OsCuC5N6O (I4mm)

This crystal was built from FeCuC5N6O (I4mm) by replacing Fe by Os.

VASP relaxed the cell in r2SCAN, with PBE PAW potentials (C, N, O, Cu, Os), a 520 eV cutoff, Gaussian smearing of 0.02 eV. That geometry also served for the hybrid DD-RSH-CAM (VASP).

Computing times, on virtual CPUs of a shared Intel Xeon server
Method | k-points | One run
r2SCAN (VASP) | 5×5×5 | not given
LAK (VASP) | 5×5×5 | not given
DD-RSH-CAM (VASP) | 3×3×3 | not given
PBEsol+DMFT (w2dynamics) | 6×6×6 | 15 min on 8 CPUs
One run is the wall time to compute the 14-atom cell from scratch, at fixed geometry with those k-points, plus any analysis of its bands, orbitals and charges, which differs between methods. One run of DD-RSH-CAM (VASP) leaves out the run for its permittivity. DMFT's k-points and times are for primitive cells, which can have fewer atoms, and one run covers its bands and all the iterations of its loop.

The DD-RSH-CAM k-mesh misses a band edge, which was reached by a step of 0.17 eV along the r2SCAN bands. Spin-orbit coupling is left out of the properties listed below, though the crystal holds Os. The formation energy's elemental references include diamond-cubic C. DD-RSH-CAM is a range-separated dielectric-dependent hybrid on PBE, with full exact exchange at short range and a share 1/ε∞ at long range. Its range is here the published mean, and isn't fitted. By the cell's electronic permittivity in PBEsol, 1/ε∞ is 36.4%. The spins were started parallel, and another order may lie lower.

data_OsCuC5N6O
_symmetry_space_group_name_H-M 'I4mm'
_symmetry_Int_Tables_number 107
_cell_length_a 7.285
_cell_length_b 7.285
_cell_length_c 11.198
_cell_angle_alpha 90
_cell_angle_beta 90
_cell_angle_gamma 90
loop_
_atom_site_label
_atom_site_fract_x
_atom_site_fract_y
_atom_site_fract_z
C1 0 0 0.2941
C2 0.1988 0.1988 0.4698
N1 0 0 0.1904
N2 0 0 0.6383
N3 0.3114 0.3114 0.4724
O1 0 0 0.7413
Os1 0 0 0.4789
Cu1 0 0 0.9951

Property | r2SCAN | DD-RSH-CAM
Band gap (eV) | 1.87 | 5.53
Formation energy (eV/atom) | 0.235 | n/a
Spin moment per atom (μB) | 0.07 | 0.07
Volume per atom (Å³) | 21.22 | n/a

In r2SCAN the conduction edge is mainly Cu d. In Quantum ESPRESSO, PBEsol gives a band gap of 0.84 eV (while in VASP it gives 0.97 eV). The hybrid HSE06 in the program VASP has no result, as its spin state isn't that of the method which corrects for its k-mesh. Dynamical mean-field theory (PBEsol+DMFT in w2dynamics; U = 9.4 eV and J = 0.98 eV on Cu d; a static U of 6 eV on N p and 8 eV on O p) describes the paramagnet at 600 K. Such results depend on U and J, and a gap is typically 0.6 eV off. The paramagnet is an insulator, whose states are 18% Cu d just below the gap and 13% just above. It has a gap of about 2.1 eV and unscreened d moments of up to 0.7 μB.

At 0 K, the machine-learned potential PET-OMat-S finds no imaginary vibration at the zone centre. In r2SCAN it is unstable against its elements.